Computed properties of SrCaPb2S4 (Imma)

SrCaPb2S4 was derived from SrCaPb2Te4 (P2/m) by rearranging the Sr and Pb atoms into a pattern of space group Imma, then replacing Te by S.

We optimised the atoms and lattice with plane-wave HSE06 in VASP, keeping the symmetry. For comparison we relaxed it with r2SCAN (VASP) and the machine-learned potential MACE-MPA-0.

Computing times, on virtual CPUs of a shared AMD EPYC server
Method | k-points | One run
HSE06 (VASP) | 2×2×2 | 6.8 min on 16 CPUs
r2SCAN (VASP) | 4×4×4 | 4 min on 8 CPUs
r2SCAN0 (VASP) | 2×2×2 | 4 min on 16 CPUs
MACE-MPA-0 | n/a | under 1 s on 1 CPU
One run is the wall time to compute the 16-atom cell from scratch, at fixed geometry with those k-points, plus any analysis of its bands, orbitals and charges, which differs between methods. Semilocal runs correct the energies, forces and stresses of HSE06 (VASP) for a coarse k-mesh, and a single run's time leaves them out.

Spin-orbit coupling is left out of the properties listed below, though the crystal holds Pb. The formation energy's elemental references include the S8 molecule. The HSE06 k-mesh is coarse, which can put its gap about 0.05 eV off.

The crystal is orthorhombic (Imma). Its primitive cell in extended XYZ format, in Å:
16
Lattice="-7.2721 4.1924 -0.0256 7.2721 4.1924 0.0256 2.4393 -4.1924 -6.8508" pbc="T T T"
Ca 3.636 2.096 0.013
Ca -3.636 2.096 -0.013
Sr 0 0 0
Sr -2.416 0 -3.438
Pb 0 4.192 0
Pb 1.22 -2.096 -3.425
Pb 1.22 2.096 -3.425
Pb 4.856 0 -3.413
S 2.478 4.192 -1.641
S -4.8 4.192 -1.662
S -0.039 0 -5.21
S 7.239 0 -5.188
S -3.573 2.088 -5.194
S 3.699 2.105 -5.168
S -1.26 2.088 -1.683
S 6.012 2.105 -1.657

At 0 K, MACE-MPA-0 finds no imaginary vibration at the zone centre.

Band gap (eV): HSE06 gives 2.84, r2SCAN gives 2.51
Formation energy (eV/atom): HSE06 gives −1.403, r2SCAN gives −1.546, MACE-MPA-0 gives −1.332
Volume per atom (Å³): HSE06 gives 26.14, r2SCAN gives 26.22, MACE-MPA-0 gives 26.51
Bulk modulus (GPa): MACE-MPA-0 gives 51

In HSE06 the gap is direct; the valence edge is mainly S p and Pb s; the conduction edge is mainly Pb p and S s. r2SCAN0 typically makes a semiconductor's gap 0.7 eV too wide. The hybrid r2SCAN0 in the program VASP disagrees on the band gap, giving 3.73 eV.